Relaxed structures: ZrMoZn4

In ZrMoZn4, every Zr atom was replaced by Ti, Hf or Ta. Each began in the structure of ZrMoZn4, and the atoms and the lattice relaxed within its symmetry.

ZrMoZn4 (F-43m), relaxed in revTPSS (VASP):
{"group": "F-43m", "cell": {"a": 7.006}, "sites": [["Mo", "4c", 0.25, 0.25, 0.25], ["Zn", "16e", 0.1243, 0.1243, 0.6243], ["Zr", "4a", 0, 0, 0]]}

ZrMoZn4 (F-43m), relaxed in rMS-RPBEl (VASP):
{"group": "F-43m", "cell": {"a": 7.116}, "sites": [["Mo", "4c", 0.25, 0.25, 0.25], ["Zn", "16e", 0.1242, 0.1242, 0.6242], ["Zr", "4a", 0, 0, 0]]}

TiMoZn4 (F-43m), relaxed in PBEsol (our DFT code):
{"group": "F-43m", "cell": {"a": 6.92}, "sites": [["Mo", "4c", 0.25, 0.25, 0.25], ["Ti", "4a", 0, 0, 0], ["Zn", "16e", 0.1247, 0.1247, 0.6247]]}

TiMoZn4 (F-43m), relaxed in revTPSS (VASP):
{"group": "F-43m", "cell": {"a": 6.863}, "sites": [["Mo", "4c", 0.25, 0.25, 0.25], ["Ti", "4a", 0, 0, 0], ["Zn", "16e", 0.1248, 0.1248, 0.6248]]}

TiMoZn4 (F-43m), relaxed in rMS-RPBEl (VASP):
{"group": "F-43m", "cell": {"a": 6.968}, "sites": [["Mo", "4c", 0.25, 0.25, 0.25], ["Ti", "4a", 0, 0, 0], ["Zn", "16e", 0.1246, 0.1246, 0.6246]]}

HfMoZn4 (F-43m), relaxed in PBEsol (our DFT code):
{"group": "F-43m", "cell": {"a": 7.03}, "sites": [["Hf", "4a", 0, 0, 0], ["Mo", "4c", 0.25, 0.25, 0.25], ["Zn", "16e", 0.1243, 0.1243, 0.6243]]}

HfMoZn4 (F-43m), relaxed in revTPSS (VASP):
{"group": "F-43m", "cell": {"a": 6.972}, "sites": [["Hf", "4a", 0, 0, 0], ["Mo", "4c", 0.25, 0.25, 0.25], ["Zn", "16e", 0.1244, 0.1244, 0.6244]]}

HfMoZn4 (F-43m), relaxed in rMS-RPBEl (VASP):
{"group": "F-43m", "cell": {"a": 7.076}, "sites": [["Hf", "4a", 0, 0, 0], ["Mo", "4c", 0.25, 0.25, 0.25], ["Zn", "16e", 0.1243, 0.1243, 0.6243]]}

TaMoZn4 (F-43m), relaxed in PBEsol (our DFT code):
{"group": "F-43m", "cell": {"a": 6.929}, "sites": [["Mo", "4c", 0.25, 0.25, 0.25], ["Ta", "4a", 0, 0, 0], ["Zn", "16e", 0.1247, 0.1247, 0.6247]]}

TaMoZn4 (F-43m), relaxed in revTPSS (VASP):
{"group": "F-43m", "cell": {"a": 6.881}, "sites": [["Mo", "4c", 0.25, 0.25, 0.25], ["Ta", "4a", 0, 0, 0], ["Zn", "16e", 0.1247, 0.1247, 0.6247]]}

TaMoZn4 (F-43m), relaxed in rMS-RPBEl (VASP):
{"group": "F-43m", "cell": {"a": 6.963}, "sites": [["Mo", "4c", 0.25, 0.25, 0.25], ["Ta", "4a", 0, 0, 0], ["Zn", "16e", 0.1246, 0.1246, 0.6246]]}

TaMoZn4 (F-43m), held on the lattice of ZrMoZn4, relaxed in r2SCAN (our DFT code):
{"group": "F-43m", "cell": {"a": 7.104}, "sites": [["Mo", "4c", 0.25, 0.25, 0.25], ["Ta", "4a", 0, 0, 0], ["Zn", "16e", 0.1246, 0.1246, 0.6246]]}

TaMoZn4 (F-43m), held on the lattice of ZrMoZn4, relaxed in PBEsol (our DFT code):
{"group": "F-43m", "cell": {"a": 7.056}, "sites": [["Mo", "4c", 0.25, 0.25, 0.25], ["Ta", "4a", 0, 0, 0], ["Zn", "16e", 0.1246, 0.1246, 0.6246]]}

TaMoZn4 (F-43m), held on the lattice of ZrMoZn4, relaxed in revTPSS (VASP):
{"group": "F-43m", "cell": {"a": 7.006}, "sites": [["Mo", "4c", 0.25, 0.25, 0.25], ["Ta", "4a", 0, 0, 0], ["Zn", "16e", 0.1246, 0.1246, 0.6246]]}

TaMoZn4 (F-43m), held on the lattice of ZrMoZn4, relaxed in rMS-RPBEl (VASP):
{"group": "F-43m", "cell": {"a": 7.116}, "sites": [["Mo", "4c", 0.25, 0.25, 0.25], ["Ta", "4a", 0, 0, 0], ["Zn", "16e", 0.1246, 0.1246, 0.6246]]}
